Pb5Zn3S7Se (P3m1)

This crystal was modelled from Cd5Zn3S7Se (P3m1; itself made from CdS by substitution) by replacing Cd by Pb.

We optimised the atoms and lattice with plane-wave PBE in VASP, keeping the symmetry. We then ran the hybrid HSE06@PBE (GPAW) on the result.

Computing times, on virtual CPUs of a shared server
Method | k-points | One run
PBE (VASP) | 8×8×1 | not given
HSE06@PBE (GPAW) | 4×4×1 | 3.5 min on 6 CPUs
One run is the wall time to compute the 16-atom cell from scratch, at fixed geometry with those k-points, plus any analysis of its bands, orbitals and charges, which differs between methods.

An atom moved by 0.9 Å as the cell relaxed, so its bonds may not be those that it was built with. The cell's proportions changed by 26% as it relaxed. A machine-learned potential finds that this structure, once disturbed, distorts and gains at least 65 meV per atom. The HSE06@PBE k-mesh misses a band edge, which was reached by a step of 0.11 eV along the PBE bands. Spin-orbit coupling is left out of the properties listed below, though the crystal holds Pb. The formation energy's elemental references include the S8 molecule.

Property | Method and value
Band gap (eV) | PBE gives 0.77, HSE06@PBE gives 1.31
Formation energy (eV/atom) | PBE gives −0.484
Volume per atom (Å³) | PBE gives 29.21
Harmonic-mean electron mass (m_e) | PBE gives 1.033

In PBE the gap is indirect; the valence edge is mainly S p.

At 0 K, the machine-learned potential PET-OMat-S finds a vibration that is very soft or unstable.

The crystal is trigonal, P3m1 (No. 156), with a = 4.010 Å, c = 33.566 Å. Its sites are S 1b (1/3, 2/3, 0.1858), 1a (0, 0, 0.0940), 1b (1/3, 2/3, 0.4704), 1a (0, 0, 0.3279), 1b (1/3, 2/3, 0.7579), 1a (0, 0, 0.6126), 1a (0, 0, 0.8498); Zn 1b (1/3, 2/3, 0.1105), 1b (1/3, 2/3, 0.8634), 1a (0, 0, 0.7748); Se 1b (1/3, 2/3, 0.9437); Pb 1a (0, 0, 0.9922), 1b (1/3, 2/3, 0.3715), 1a (0, 0, 0.2290), 1b (1/3, 2/3, 0.6564), 1a (0, 0, 0.5140).